Orthorhombic TiCrN from first principles

TiCrN was built from TiMoN (Cmmm; itself made from Ti2N by substitution) by replacing Mo by Cr.

PBE: plane-wave DFT (VASP), gave the structure
PET-OMat-S: machine-learned potential, relaxed for itself

Computing times, on virtual CPUs of a shared server
Method | k-points | One run
PBE (VASP) | 7×7×12 | 3 min on 1 CPU
r2SCAN (VASP) | 7×7×12 | 4.4 min on 2 CPUs
PET-OMat-S | n/a | under 1 s on 1 CPU
One run is the wall time to compute the 6-atom cell from scratch, at fixed geometry with those k-points, plus any analysis of its bands, orbitals and charges, which differs between methods.

The density of states is a broadened average over interpolated bands, and can be 20% or more from the value at the Fermi level itself. The properties listed below are for a state with no moment on Cr.

The crystal is orthorhombic (Cmmm). Its primitive cell in fractional coordinates:
a, b, c = 4.779, 4.779, 2.913 Å; α, β, γ = 90°, 90°, 95.92°
N 0.5 0.5 0.5
N 0 0 0
Ti 0.292 0.708 0
Ti 0.708 0.292 0
Cr 0.7997 0.7997 0.5
Cr 0.2003 0.2003 0.5

Property | Method and value
Formation energy (eV/atom) | PBE gives −0.866, PET-OMat-S gives −0.899
Volume per atom (Å³) | PBE gives 11.03, PET-OMat-S gives 11.09
Bulk modulus (GPa) | PET-OMat-S gives 205
Density of states at E_F (states/eV per atom) | PBE gives 0.91

It has no band gap in PBE, and the states at the Fermi level are mainly Cr d and Ti d.

At 0 K, PET-OMat-S finds no imaginary vibration in a supercell of 48 atoms.